Crystal record: Eu3Pd20Si6 (Fm-3m)

The starting structure is that of Ce3Pd20Ge6 (Fm-3m), with Ce replaced by Eu, and Ge replaced by Si.

VASP relaxed the atoms and the lattice in PBE+U, with PBE PAW potentials (Si, Pd, Eu), a 520 eV cutoff, Gaussian smearing of 0.1 eV, U = 6 eV on Eu f and 4×4×4 k-points along the computed cell's own vectors. The spins are collinear and spin–orbit coupling is left out, so no moment has an orbital part. An atom's moment is the part within a sphere round it, so the atoms' moments needn't add up to the cell's. In a test, a search of spin orders like the one below ended with antiparallel spins for three in four known antiferromagnets, and with parallel ones for seven in eight ferromagnets.

Computing times, on virtual CPUs of a shared server
Method | k-points | Work | Runs | Total CPU time
PBE+U (VASP) | 4×4×4 | 1 cell of 29 atoms, relaxed | 4 | 16 h
A total includes any relaxation, mostly from another method's geometry, and further runs for band edges, spin states, other properties or references, whose cells and meshes can differ.

The PBE+U formation energy is against the pure elements, each relaxed by the same method, and has no fitted corrections. In a test on known compounds, such values lay typically 0.05 eV per atom from measured enthalpies, and over 0.18 in one case of ten. It doesn't show whether the crystal is stable against other compounds.

The crystal is cubic (Fm-3m). Its 29-atom cell in fractional coordinates:
a, b, c = 8.788, 8.788, 8.788 Å; α, β, γ = 60°, 60°, 60°
Si 0.2679 0.7321 0.2679
Si 0.2679 0.2679 0.7321
Si 0.2679 0.7321 0.7321
Si 0.7321 0.2679 0.7321
Si 0.7321 0.2679 0.2679
Si 0.7321 0.7321 0.2679
Pd 0.8398 0.3867 0.3867
Pd 0.3465 0.6535 0
Pd 0.3465 0 0
Pd 0 0.3465 0.6535
Pd 0 0.3465 0
Pd 0.3867 0.3867 0.3867
Pd 0 0 0.3465
Pd 0 0.6535 0
Pd 0 0 0.6535
Pd 0.6535 0 0.3465
Pd 0.1602 0.6133 0.6133
Pd 0.6133 0.6133 0.6133
Pd 0.6535 0.3465 0
Pd 0.6133 0.1602 0.6133
Pd 0.6535 0 0
Pd 0.6133 0.6133 0.1602
Pd 0 0.6535 0.3465
Pd 0.3465 0 0.6535
Pd 0.3867 0.8398 0.3867
Pd 0.3867 0.3867 0.8398
Eu 0 0 0
Eu 0.25 0.25 0.25
Eu 0.75 0.75 0.75

Spin moments in μB, in the same order of atoms:
PBE+U: 0.00 0.00 0.00 0.00 0.00 0.00 −0.01 −0.01 −0.01 −0.01 −0.01 −0.01 −0.01 −0.01 −0.01 −0.01 −0.01 −0.01 −0.01 −0.01 −0.01 −0.01 −0.01 −0.01 −0.01 −0.01 6.69 6.70 6.70

Property | Method and value
Net spin moment of the 29-atom cell | PBE+U gives 20.99 μB
Formation energy | PBE+U gives −0.699 eV/atom
Volume | PBE+U gives 16.55 Å³ per atom

In PBE+U the state given has parallel spins, and no gap or one of under 0.1 eV. Its spins started with sizes of 7 μB on Eu. The crystal was first relaxed from a start with parallel spins, and two other patterns of signs were then tried at that geometry. The first state is the one given. The nearest other had antiparallel spins that don't cancel, with a net moment of 7.00 μB for this cell, and lay within 1 meV per atom of Eu of it, above or below. So small a difference leaves the true order open. The relaxation kept the symmetry of the atoms and their starting spins. Any distortions of under 0.02 Å were then averaged out.